Relaxed structures: V2Te3

Sheets with different numbers of layers were taken from layered V2Te3, stacked as in the bulk. Each sheet stands free in vacuum, and its atoms and in-plane lattice relaxed.

V2Te3 (C2/m), relaxed in rVV10:
{"group": "C2/m", "cell": {"a": 14.572, "b": 3.408, "c": 11.995, "beta": 123.85}, "sites": [["Te", "4i", 0.0743, 0, 0.3637], ["Te", "4i", 0.1007, 0.5, 0.9712], ["Te", "4i", 0.1952, 0.5, 0.7134], ["V", "4i", 0.0814, 0, 0.1419], ["V", "4i", 0.2278, 0.5, 0.3904]]}

A sheet of V2Te3 (C2/m), 1 layer, relaxed in r2SCAN+D3(BJ):
10
Lattice="9.9401 0.0124 0 -0.5587 3.2732 0 0 0 17.6978" pbc="T T F"
Te 2.924 0.499 6.539
Te 9.466 1.616 7.195
Te 5.969 2.703 7.24
V 3.491 2.28 8.446
V 1.41 0.241 8.692
V 7.971 3.045 9.006
V 5.891 1.006 9.252
Te 3.412 0.582 10.458
Te -0.085 1.67 10.502
Te 6.457 2.786 11.159

A sheet of V2Te3 (C2/m), 1 layer, relaxed in rVV10:
10
Lattice="10.0634 0.0146 0 -0.565 3.3098 0 0 0 17.6978" pbc="T T F"
Te 2.961 0.505 6.497
Te 9.587 1.636 7.166
Te 6.042 2.734 7.21
V 3.558 2.31 8.436
V 1.422 0.243 8.691
V 8.076 3.082 9.007
V 5.941 1.014 9.262
Te 3.456 0.59 10.488
Te -0.088 1.688 10.532
Te 6.538 2.819 11.2

A sheet of V2Te3 (C2/m), 2 layers, relaxed in r2SCAN+D3(BJ):
20
Lattice="9.9443 0.0098 0 -0.5598 3.2796 0 0 0 24.9714" pbc="T T F"
Te 2.956 0.505 6.524
Te 9.522 1.625 7.202
Te 6.021 2.715 7.235
V 3.538 2.292 8.413
V 1.457 0.249 8.699
V 8.023 3.057 9.004
V 5.944 1.015 9.245
Te 3.484 0.595 10.424
Te -0.046 1.68 10.504
Te 6.5 2.797 11.142
Te 2.17 2.058 13.83
Te 5.746 0.981 14.547
Te 8.717 3.176 14.468
V 3.286 0.561 15.726
V 0.648 1.798 15.967
V 7.773 1.327 16.273
V 5.133 2.564 16.559
Te 2.65 2.14 17.737
Te 9.093 3.24 17.769
Te 6.274 1.071 18.448

A sheet of V2Te3 (C2/m), 2 layers, relaxed in rVV10:
20
Lattice="10.09 0.0093 0 -0.5683 3.3291 0 0 0 24.9714" pbc="T T F"
Te 3.001 0.512 6.462
Te 9.669 1.65 7.151
Te 6.117 2.757 7.185
V 3.621 2.331 8.372
V 1.47 0.251 8.676
V 8.155 3.105 8.981
V 6.006 1.025 9.231
Te 3.533 0.603 10.421
Te -0.049 1.705 10.508
Te 6.595 2.839 11.152
Te 2.203 2.089 13.819
Te 8.847 3.223 14.463
Te 5.833 0.996 14.551
V 3.36 0.574 15.74
V 0.643 1.823 15.99
V 7.896 1.348 16.295
V 5.177 2.597 16.6
Te 2.68 2.171 17.786
Te 9.219 3.287 17.821
Te 6.365 1.086 18.509
